Relaxed structures: BeZnSeTe

A uniaxial stress strained BeZnSeTe along [001]. Positive strain is tensile. Indices refer to the conventional cell of the ordered crystal (Pmm2). On the tetragonal axes of the simpler crystal in which Se and Te aren't told apart, [001] is of the type <001>. The atoms and the rest of the lattice relaxed, so that the only stress is the imposed one.

BeZnSeTe (Pmm2), relaxed in r2SCAN (VASP):
{"group": "Pmm2", "cell": {"a": 3.979, "b": 4.009, "c": 5.685}, "sites": [["Be", "1a", 0, 0, 0.4814], ["Se", "1c", 0.5, 0, 0.2718], ["Te", "1b", 0, 0.5, 0.727], ["Zn", "1d", 0.5, 0.5, 0.0198]]}

BeZnSeTe (Pmm2), relaxed in PBEsol (VASP):
{"group": "Pmm2", "cell": {"a": 3.95, "b": 3.98, "c": 5.647}, "sites": [["Be", "1a", 0, 0, 0.4811], ["Se", "1c", 0.5, 0, 0.2729], ["Te", "1b", 0, 0.5, 0.7261], ["Zn", "1d", 0.5, 0.5, 0.02]]}

BeZnSeTe (Pmm2), relaxed in SCAN (GPAW):
{"group": "Pmm2", "cell": {"a": 3.964, "b": 3.987, "c": 5.658}, "sites": [["Be", "1a", 0, 0, 0.4819], ["Se", "1c", 0.5, 0, 0.2712], ["Te", "1b", 0, 0.5, 0.7283], ["Zn", "1d", 0.5, 0.5, 0.0186]]}

BeZnSeTe (Pmm2), +1.2% uniaxial strain along [001], relaxed in r2SCAN (VASP):
{"group": "Pmm2", "cell": {"a": 3.963, "b": 3.994, "c": 5.753}, "sites": [["Be", "1a", 0, 0, 0.4815], ["Se", "1c", 0.5, 0, 0.2717], ["Te", "1b", 0, 0.5, 0.7271], ["Zn", "1d", 0.5, 0.5, 0.0198]]}

BeZnSeTe (Pmm2), +1.2% uniaxial strain along [001], relaxed in PBEsol (VASP):
{"group": "Pmm2", "cell": {"a": 3.934, "b": 3.965, "c": 5.715}, "sites": [["Be", "1a", 0, 0, 0.4813], ["Se", "1c", 0.5, 0, 0.2727], ["Te", "1b", 0, 0.5, 0.7262], ["Zn", "1d", 0.5, 0.5, 0.0198]]}

BeZnSeTe (Pmm2), +1.2% uniaxial strain along [001], relaxed in SCAN (GPAW):
{"group": "Pmm2", "cell": {"a": 3.949, "b": 3.972, "c": 5.725}, "sites": [["Be", "1a", 0, 0, 0.4821], ["Se", "1c", 0.5, 0, 0.2712], ["Te", "1b", 0, 0.5, 0.7284], ["Zn", "1d", 0.5, 0.5, 0.0183]]}

BeZnSeTe (Pmm2), +2.4% uniaxial strain along [001], relaxed in r2SCAN (VASP):
{"group": "Pmm2", "cell": {"a": 3.948, "b": 3.979, "c": 5.821}, "sites": [["Be", "1a", 0, 0, 0.4817], ["Se", "1c", 0.5, 0, 0.2716], ["Te", "1b", 0, 0.5, 0.7272], ["Zn", "1d", 0.5, 0.5, 0.0195]]}

BeZnSeTe (Pmm2), +2.4% uniaxial strain along [001], relaxed in PBEsol (VASP):
{"group": "Pmm2", "cell": {"a": 3.919, "b": 3.95, "c": 5.782}, "sites": [["Be", "1a", 0, 0, 0.4814], ["Se", "1c", 0.5, 0, 0.2725], ["Te", "1b", 0, 0.5, 0.7263], ["Zn", "1d", 0.5, 0.5, 0.0197]]}

BeZnSeTe (Pmm2), +2.4% uniaxial strain along [001], relaxed in SCAN (GPAW):
{"group": "Pmm2", "cell": {"a": 3.934, "b": 3.957, "c": 5.793}, "sites": [["Be", "1a", 0, 0, 0.4823], ["Se", "1c", 0.5, 0, 0.2712], ["Te", "1b", 0, 0.5, 0.7285], ["Zn", "1d", 0.5, 0.5, 0.0181]]}

BeZnSeTe (Pmm2), +3.6% uniaxial strain along [001], relaxed in r2SCAN (VASP):
{"group": "Pmm2", "cell": {"a": 3.935, "b": 3.962, "c": 5.889}, "sites": [["Be", "1a", 0, 0, 0.482], ["Se", "1c", 0.5, 0, 0.2717], ["Te", "1b", 0, 0.5, 0.7275], ["Zn", "1d", 0.5, 0.5, 0.0188]]}

BeZnSeTe (Pmm2), +3.6% uniaxial strain along [001], relaxed in PBEsol (VASP):
{"group": "Pmm2", "cell": {"a": 3.904, "b": 3.935, "c": 5.85}, "sites": [["Be", "1a", 0, 0, 0.4816], ["Se", "1c", 0.5, 0, 0.2724], ["Te", "1b", 0, 0.5, 0.7264], ["Zn", "1d", 0.5, 0.5, 0.0195]]}

BeZnSeTe (Pmm2), +3.6% uniaxial strain along [001], relaxed in SCAN (GPAW):
{"group": "Pmm2", "cell": {"a": 3.92, "b": 3.943, "c": 5.861}, "sites": [["Be", "1a", 0, 0, 0.4823], ["Se", "1c", 0.5, 0, 0.2708], ["Te", "1b", 0, 0.5, 0.7287], ["Zn", "1d", 0.5, 0.5, 0.0181]]}

BeZnSeTe (Pmm2), +3.6% uniaxial strain along [001], other dimensions held, relaxed in r2SCAN (VASP):
{"group": "Pmm2", "cell": {"a": 3.979, "b": 4.009, "c": 5.889}, "sites": [["Be", "1a", 0, 0, 0.4823], ["Se", "1c", 0.5, 0, 0.2714], ["Te", "1b", 0, 0.5, 0.7277], ["Zn", "1d", 0.5, 0.5, 0.0186]]}

BeZnSeTe (Pmm2), +3.6% uniaxial strain along [001], other dimensions held, relaxed in PBEsol (VASP):
{"group": "Pmm2", "cell": {"a": 3.95, "b": 3.98, "c": 5.85}, "sites": [["Be", "1a", 0, 0, 0.4819], ["Se", "1c", 0.5, 0, 0.2722], ["Te", "1b", 0, 0.5, 0.7267], ["Zn", "1d", 0.5, 0.5, 0.0193]]}

BeZnSeTe (Pmm2), +3.6% uniaxial strain along [001], other dimensions held, relaxed in SCAN (GPAW):
{"group": "Pmm2", "cell": {"a": 3.964, "b": 3.987, "c": 5.861}, "sites": [["Be", "1a", 0, 0, 0.4826], ["Se", "1c", 0.5, 0, 0.2705], ["Te", "1b", 0, 0.5, 0.729], ["Zn", "1d", 0.5, 0.5, 0.0179]]}
